Crystal record: Pb3ZnSn2Te6 (Amm2)

Pb3ZnSn2Te6 was modelled from Pb3CdSn2Te6 (Amm2; itself made from PbTe by substitution) by replacing Cd by Zn.

Method
The DFT code relaxed the cell in r2SCAN, with the DFT code's soft PAW datasets, plane waves to 500 eV, Gaussian smearing of 0.1 eV. A copy was also relaxed with the hybrid HSE06 and PBEsol.

Computing times, on virtual CPUs of a shared AMD EPYC server
Method | k-points | One run
r2SCAN | 5×5×5 | 1.9 min on 2 CPUs
PBEsol | 5×5×5 | 2.2 min on 1 CPU
r2SCAN+SOC | 5×5×5 | 3 min on 6 CPUs
HSE06 | 5×5×5 | 81 s on 12 CPUs
HISS | 5×5×5 | 81 s on 12 CPUs
One run is the wall time to compute the 12-atom cell from scratch, at fixed geometry with those k-points, plus any analysis of its bands, orbitals and charges, which differs between methods.

A machine-learned potential finds that this structure, once disturbed, distorts and gains at least 34 meV per atom. Spin-orbit coupling is left out of the properties listed below, though the crystal holds Pb and Te.

Structure
{"space_group": "Amm2 (No. 38)", "abc_angstrom": [6.415, 6.44, 19.019], "angles": [90, 90, 90], "sites": [["Zn", "2b", 0.5, 0, 0.3342], ["Sn", "2b", 0.5, 0, 0.9902], ["Sn", "2a", 0, 0, 0.834], ["Te", "2a", 0, 0, 0.9987], ["Te", "2a", 0, 0, 0.6686], ["Te", "2a", 0, 0, 0.3342], ["Te", "2b", 0.5, 0, 0.4788], ["Te", "2b", 0.5, 0, 0.1921], ["Te", "2b", 0.5, 0, 0.8347], ["Pb", "2b", 0.5, 0, 0.667], ["Pb", "2a", 0, 0, 0.17], ["Pb", "2a", 0, 0, 0.4976]]}

Properties
Property | r2SCAN | HSE06 | PBEsol
Band gap (eV) | 0.00 | 0.11 | 0.00
Formation energy (eV/atom) | −0.344 | −0.337 | −0.269
Volume per atom (Å³) | 32.74 | 32.56 | 31.19
Highest TO phonon at Γ (cm⁻¹) | 161 | n/a | 144

It has no band gap in r2SCAN.

Stability
At 0 K, r2SCAN finds it unstable, with imaginary vibration at the zone centre (down to 100i cm⁻¹).